Relaxed structures: Ag7Au

In Ag7Au, a fraction x of the Au atoms was replaced by Mn. Every composition used one cell of 16 atoms with 2 of these sites, and the atoms and the lattice relaxed.

Ag7Au (P-1), relaxed in r2SCAN:
{"group": "P-1", "cell": {"a": 2.917, "b": 5.029, "c": 10.024, "alpha": 100.06, "beta": 90.0, "gamma": 106.79}, "sites": [["Ag", "1b", 0, 0, 0.5], ["Ag", "2i", 0.25, 0.5001, 0.3755], ["Ag", "2i", 0.2506, 0.5015, 0.8743], ["Ag", "2i", 0.4991, 0.9984, 0.2503], ["Au", "1a", 0, 0, 0]]}

Ag7Au (P-1), relaxed in PBEsol:
{"group": "P-1", "cell": {"a": 2.877, "b": 4.969, "c": 9.914, "alpha": 99.93, "beta": 90.06, "gamma": 106.77}, "sites": [["Ag", "1b", 0, 0, 0.5], ["Ag", "2i", 0.2503, 0.5004, 0.3755], ["Ag", "2i", 0.2505, 0.5007, 0.8744], ["Ag", "2i", 0.4996, 0.9991, 0.2504], ["Au", "1a", 0, 0, 0]]}

Ag14MnAu (P-1), spin-polarized, relaxed in PBEsol:
{"group": "P-1", "cell": {"a": 4.96, "b": 5.705, "c": 10.33, "alpha": 105.98, "beta": 94.54, "gamma": 106.94}, "sites": [["Ag", "2i", 0.0007, 0.751, 0.5008], ["Ag", "2i", 0.0013, 0.125, 0.7519], ["Ag", "2i", 0.0026, 0.6283, 0.7519], ["Ag", "2i", 0.4944, 0.4338, 0.1245], ["Ag", "2i", 0.4985, 0.9373, 0.1233], ["Ag", "2i", 0.4992, 0.8119, 0.3746], ["Ag", "2i", 0.4997, 0.6874, 0.6248], ["Au", "1c", 0, 0.5, 0], ["Mn", "1a", 0, 0, 0]]}

Ag7Mn (P-1), spin-polarized, relaxed in r2SCAN:
{"group": "P-1", "cell": {"a": 2.929, "b": 5.013, "c": 9.93, "alpha": 79.66, "beta": 89.98, "gamma": 73.06}, "sites": [["Ag", "1b", 0, 0, 0.5], ["Ag", "2i", 0.25, 0.4999, 0.3746], ["Ag", "2i", 0.253, 0.4942, 0.8775], ["Ag", "2i", 0.4987, 0.0024, 0.2454], ["Mn", "1a", 0, 0, 0]]}

Ag7Mn (P-1), spin-polarized, relaxed in PBEsol:
{"group": "P-1", "cell": {"a": 2.877, "b": 4.938, "c": 9.814, "alpha": 100.21, "beta": 90.04, "gamma": 106.91}, "sites": [["Ag", "1b", 0, 0, 0.5], ["Ag", "2i", 0.2492, 0.4983, 0.374], ["Ag", "2i", 0.2543, 0.5084, 0.8785], ["Ag", "2i", 0.4975, 0.9949, 0.2441], ["Mn", "1a", 0, 0, 0]]}
